Crystal record: BaCuPb2 (Cmcm)

BaCuPb2 was derived from BaCuSn2 (Cmcm) by replacing Sn by Pb.

Structure relaxed by PBEsol in our DFT code. Relaxed separately: the hybrid HSE06 (our DFT code) and the machine-learned potential PET-OMat-S.

Computing times, on virtual CPUs of a shared AMD EPYC server
Method | k-points | One run
PBEsol (our DFT code) | 8×8×8 | 2 min on 1 CPU
r2SCAN (our DFT code) | 8×8×8 | 1.8 min on 1 CPU
HSE06 (our DFT code) | 7×7×7 | 85 s on 12 CPUs
PET-OMat-S | n/a | under 1 s on 1 CPU
One run is the wall time to compute the 8-atom cell from scratch, at fixed geometry with those k-points, plus any analysis of its bands, orbitals and charges, which differs between methods.

HSE06 tends to make a metal's bands too wide and its moments too large, so a GGA is often nearer to measurement. The density of states is a broadened average over interpolated bands, and can be 20% or more from the value at the Fermi level itself.

Formation energy (eV/atom): PBEsol gives −0.313, HSE06 gives −0.381, PET-OMat-S gives −0.300
Volume per atom (Å³): PBEsol gives 28.56, HSE06 gives 29.89, PET-OMat-S gives 30.53
Bulk modulus (GPa): PBEsol gives 45, PET-OMat-S gives 36
Density of states at E_F (states/eV per atom): PBEsol gives 0.49, HSE06 gives 0.37
Shear modulus (GPa): PBEsol gives 22, PET-OMat-S gives 19
Debye temperature from elasticity (K): PBEsol gives 171, PET-OMat-S gives 161

It has no band gap in PBEsol. It has none in HSE06 either. GAM in the program VASP disagrees on the formation energy, giving −0.018 eV/atom.

At 0 K, PBEsol finds no imaginary vibration at the zone centre.

The crystal is orthorhombic (Cmcm). Its primitive cell in JSON:
{"lattice_angstrom": [[0.0, 0.0, -4.8145], [-4.8588, 0.0, 0.0], [-2.4294, 9.7673, 0.0]], "species": ["Cu", "Cu", "Pb", "Pb", "Pb", "Pb", "Ba", "Ba"], "fractional": [[0.75, 0.6808, 0.6384], [0.25, 0.3192, 0.3616], [0.75, 0.5453, 0.9094], [0.25, 0.4547, 0.0906], [0.75, 0.2506, 0.4988], [0.25, 0.7494, 0.5012], [0.75, 0.8918, 0.2164], [0.25, 0.1082, 0.7836]]}